Crystal record: Hg3AsSe3SI (P63mc)

This crystal was derived from Hg3AsSe4I (P63mc) by replacing 25% of the Se by S in an ordered pattern.

How was it computed?
We optimised the atoms and lattice with plane-wave PBE, keeping the symmetry.

Computing times, on virtual CPUs of a shared Intel Xeon (Granite Rapids) server
Method | k-points | One run
PBE | 3×3×2 | 1.7 min on 2 CPUs
One run is the wall time to compute the 18-atom cell from scratch, at fixed geometry with those k-points, plus any analysis of its bands, orbitals and charges, which differs between methods.

Spin-orbit coupling is left out of the properties listed below, though the crystal holds Hg and I. The formation energy's elemental references include the I2 molecule and the S8 molecule.

Where are the atoms?
The crystal is hexagonal (P63mc). Its primitive cell in extended XYZ format, in Å:
18
Lattice="7.8086 0 0 -3.9043 6.7625 0 0 0 10.961" pbc="T T T"
As 0 0 8.098
As 0 0 2.618
Se -2.108 5.725 9.377
Se 2.108 5.725 9.377
Se 0 2.074 9.377
Se 1.796 1.037 3.897
Se 3.904 4.689 3.897
Se 6.013 1.037 3.897
S 3.904 2.254 6.893
S 0 4.508 1.412
I 3.904 2.254 0.404
I 0 4.508 5.884
Hg 5.811 3.355 8.088
Hg -1.907 3.408 2.607
Hg 1.998 3.355 8.088
Hg 1.907 3.408 2.607
Hg 3.904 0.053 8.088
Hg 0 6.71 2.607

What is known of its stability?
At 0 K, PBE finds a vibration that is very soft or unstable. Its PBE energy of mixing from Hg3AsSe4I and Hg3AsS4I in the P63mc structure is +10 meV/atom.

What does the calculation predict?
Method | Band gap (eV) | Formation energy (eV/atom) | Volume per atom (Å³) | Bulk modulus (GPa)
PBE | 1.26 | −0.219 | 32.16 | 11

In PBE the gap is direct; the valence edge is mainly Se p and I p. The machine-learned potential PET-OMAD-S+D3(BJ) has no result, as it relaxes the crystal to another structure.